Trigonal Mn2CoO3 from first principles

Mn2CoO3 was derived from Mn2NiO3 (P-3m1) by replacing Ni by Co.

We optimised the atoms and lattice with plane-wave PBEsol in VASP, keeping the symmetry. We then ran r2SCAN (Quantum ESPRESSO) on the result. For comparison we relaxed it with the machine-learned potential SevenNet-0.

Computing times, on virtual CPUs of a shared server
Method | k-points | One run
PBEsol (VASP) | 13×13×5 | not given
r2SCAN (Quantum ESPRESSO) | 13×13×5 | 12 min on 16 CPUs
SevenNet-0 | n/a | under 1 s on 1 CPU
One run is the wall time to compute the 6-atom cell from scratch, at fixed geometry with those k-points, plus any analysis of its bands, orbitals and charges, which differs between methods.

The density of states is a broadened average over interpolated bands, and can be 20% or more from the value at the Fermi level itself. PBEsol often misses the gap of magnetic compounds like this one. The formation energy's elemental references include antiferromagnetic fcc Mn. The spins were started parallel, and another order may lie lower.

The crystal is trigonal (P-3m1). Its primitive cell in POSCAR format:
Mn2CoO3
1.0
0 1.5508 -2.686
0 1.5508 2.686
6.9601 0 0
O Mn Co
3 2 1
Direct
0.3333 0.6667 0.1591
0.6667 0.3333 0.8409
0 0 0.5
0.3333 0.6667 0.683
0.6667 0.3333 0.317
0 0 0

At 0 K, SevenNet-0 finds no imaginary vibration in a supercell of 24 atoms.

Property | Method and value
Formation energy (eV/atom) | PBEsol gives −1.042
Spin moment per atom (μB) | PBEsol gives 1.85, r2SCAN gives 2.04
Volume per atom (Å³) | PBEsol gives 9.66, SevenNet-0 gives 11.13
Bulk modulus (GPa) | SevenNet-0 gives 123
Density of states at E_F (states/eV per atom) | PBEsol gives 0.68, r2SCAN gives 0.72

It has no band gap in PBEsol, and the states at the Fermi level are mainly Co d and Mn d. In GPAW, PBEsol gives a formation energy of −0.936 eV/atom.